Relaxed structures: Sr2AuBi

The outermost plane of Bi on both faces of a (110) film of Sr2AuBi was replaced by As or Sb. The film has 12 atoms in its cell. They relaxed, at the in-plane lattice that an earlier step gave it.

A (110) film of Sr2AuBi, about 8 Å thick, relaxed in PBEsol (our DFT code):
12
Lattice="5.5521 0 0 0 7.8519 0 0 0 18.5521" pbc="T T F"
Bi 2.776 0 6.365
Sr 0 1.935 6.553
Sr 0 5.917 6.553
Au 2.776 3.926 6.85
Au 0 0 9.276
Sr 2.776 1.891 9.276
Bi 0 3.926 9.276
Sr 2.776 5.961 9.276
Au 2.776 3.926 11.702
Sr 0 1.935 11.999
Sr 0 5.917 11.999
Bi 2.776 0 12.188

A (110) film of Sr2AuBi, about 8 Å thick, relaxed in r2SCAN (VASP):
12
Lattice="5.5521 0 0 0 7.8519 0 0 0 18.5521" pbc="T T F"
Bi 2.776 0 6.297
Sr 0 1.939 6.489
Sr 0 5.913 6.489
Au 2.776 3.926 6.755
Au 0 0 9.276
Sr 2.776 1.894 9.276
Bi 0 3.926 9.276
Sr 2.776 5.958 9.276
Au 2.776 3.926 11.797
Sr 0 1.939 12.063
Sr 0 5.913 12.063
Bi 2.776 0 12.255

A (110) film of Sr2AuBi, about 8 Å thick, with As for the outermost Bi, relaxed in PBEsol (our DFT code):
12
Lattice="5.5521 0 0 0 7.8519 0 0 0 18.8229" pbc="T T F"
Sr 0 1.85 6.741
Sr 0 6.002 6.741
As 2.776 0 6.8
Au 2.776 3.926 7.012
Au 0 0 9.411
Sr 2.776 1.843 9.411
Bi 0 3.926 9.411
Sr 2.776 6.009 9.411
Au 2.776 3.926 11.811
As 2.776 0 12.023
Sr 0 1.85 12.082
Sr 0 6.002 12.082

A (110) film of Sr2AuBi, about 8 Å thick, with As for the outermost Bi, relaxed in r2SCAN (VASP):
12
Lattice="5.5521 0 0 0 7.8519 0 0 0 18.8229" pbc="T T F"
Sr 0 1.851 6.684
Sr 0 6.001 6.684
As 2.776 0 6.755
Au 2.776 3.926 6.892
Au 0 0 9.411
Sr 2.776 1.852 9.411
Bi 0 3.926 9.411
Sr 2.776 6 9.411
Au 2.776 3.926 11.931
As 2.776 0 12.068
Sr 0 1.851 12.139
Sr 0 6.001 12.139

A (110) film of Sr2AuBi, about 8 Å thick, with Sb for the outermost Bi, relaxed in PBEsol (our DFT code):
12
Lattice="5.5521 0 0 0 7.8519 0 0 0 18.8229" pbc="T T F"
Sb 2.776 0 6.588
Sr 0 1.908 6.697
Sr 0 5.944 6.697
Au 2.776 3.926 6.994
Au 0 0 9.411
Sr 2.776 1.882 9.411
Bi 0 3.926 9.411
Sr 2.776 5.97 9.411
Au 2.776 3.926 11.829
Sr 0 1.908 12.126
Sr 0 5.944 12.126
Sb 2.776 0 12.235

A (110) film of Sr2AuBi, about 8 Å thick, with Sb for the outermost Bi, relaxed in r2SCAN (VASP):
12
Lattice="5.5521 0 0 0 7.8519 0 0 0 18.8229" pbc="T T F"
Sb 2.776 0 6.524
Sr 0 1.914 6.633
Sr 0 5.937 6.633
Au 2.776 3.926 6.889
Au 0 0 9.411
Sr 2.776 1.888 9.411
Bi 0 3.926 9.411
Sr 2.776 5.964 9.411
Au 2.776 3.926 11.934
Sr 0 1.914 12.19
Sr 0 5.937 12.19
Sb 2.776 0 12.299
